Relaxed structures: Na6Cl5Br

Biaxial strain was applied to Na6Cl5Br in the (010) plane. Positive strain is tensile. The atoms and the rest of the lattice relaxed, so that the only stress is the imposed one.

Na6Cl5Br (Cmmm), -0.5% biaxial strain in the (010) plane, relaxed in PBE (VASP):
{"group": "Cmmm", "cell": {"a": 5.722, "b": 17.266, "c": 5.719}, "sites": [["Br", "2c", 0, 0.5, 0.5], ["Cl", "2a", 0, 0, 0], ["Cl", "4i", 0, 0.332, 0], ["Cl", "4j", 0, 0.1664, 0.5], ["Na", "2b", 0, 0.5, 0], ["Na", "2d", 0, 0, 0.5], ["Na", "4i", 0, 0.1659, 0], ["Na", "4j", 0, 0.3282, 0.5]]}

Na6Cl5Br (Cmmm), -0.5% biaxial strain in the (010) plane, relaxed in rev-vdW-DF2 (CP2K):
{"group": "Cmmm", "cell": {"a": 5.68, "b": 17.124, "c": 5.682}, "sites": [["Br", "2c", 0, 0.5, 0.5], ["Cl", "2a", 0, 0, 0], ["Cl", "4i", 0, 0.3316, 0], ["Cl", "4j", 0, 0.1655, 0.5], ["Na", "2b", 0, 0.5, 0], ["Na", "2d", 0, 0, 0.5], ["Na", "4i", 0, 0.1645, 0], ["Na", "4j", 0, 0.3266, 0.5]]}

Na6Cl5Br (Cmmm), -1% biaxial strain in the (010) plane, relaxed in PBE (VASP):
{"group": "Cmmm", "cell": {"a": 5.694, "b": 17.309, "c": 5.69}, "sites": [["Br", "2c", 0, 0.5, 0.5], ["Cl", "2a", 0, 0, 0], ["Cl", "4i", 0, 0.3319, 0], ["Cl", "4j", 0, 0.1664, 0.5], ["Na", "2b", 0, 0.5, 0], ["Na", "2d", 0, 0, 0.5], ["Na", "4i", 0, 0.1659, 0], ["Na", "4j", 0, 0.3282, 0.5]]}

Na6Cl5Br (Cmmm), -1.5% biaxial strain in the (010) plane, relaxed in PBE (VASP):
{"group": "Cmmm", "cell": {"a": 5.665, "b": 17.353, "c": 5.661}, "sites": [["Br", "2c", 0, 0.5, 0.5], ["Cl", "2a", 0, 0, 0], ["Cl", "4i", 0, 0.3319, 0], ["Cl", "4j", 0, 0.1664, 0.5], ["Na", "2b", 0, 0.5, 0], ["Na", "2d", 0, 0, 0.5], ["Na", "4i", 0, 0.1659, 0], ["Na", "4j", 0, 0.3282, 0.5]]}

Na6Cl5Br (Cmmm), -1.5% biaxial strain in the (010) plane, other dimensions held, relaxed in PBE (VASP):
{"group": "Cmmm", "cell": {"a": 5.665, "b": 17.223, "c": 5.661}, "sites": [["Br", "2c", 0, 0.5, 0.5], ["Cl", "2a", 0, 0, 0], ["Cl", "4i", 0, 0.332, 0], ["Cl", "4j", 0, 0.1663, 0.5], ["Na", "2b", 0, 0.5, 0], ["Na", "2d", 0, 0, 0.5], ["Na", "4i", 0, 0.1658, 0], ["Na", "4j", 0, 0.3282, 0.5]]}

Na6Cl5Br (Cmmm), -1.5% biaxial strain in the (010) plane, other dimensions held, relaxed in rev-vdW-DF2 (CP2K):
{"group": "Cmmm", "cell": {"a": 5.623, "b": 17.086, "c": 5.625}, "sites": [["Br", "2c", 0, 0.5, 0.5], ["Cl", "2a", 0, 0, 0], ["Cl", "4i", 0, 0.3321, 0], ["Cl", "4j", 0, 0.166, 0.5], ["Na", "2b", 0, 0.5, 0], ["Na", "2d", 0, 0, 0.5], ["Na", "4i", 0, 0.168, 0], ["Na", "4j", 0, 0.327, 0.5]]}
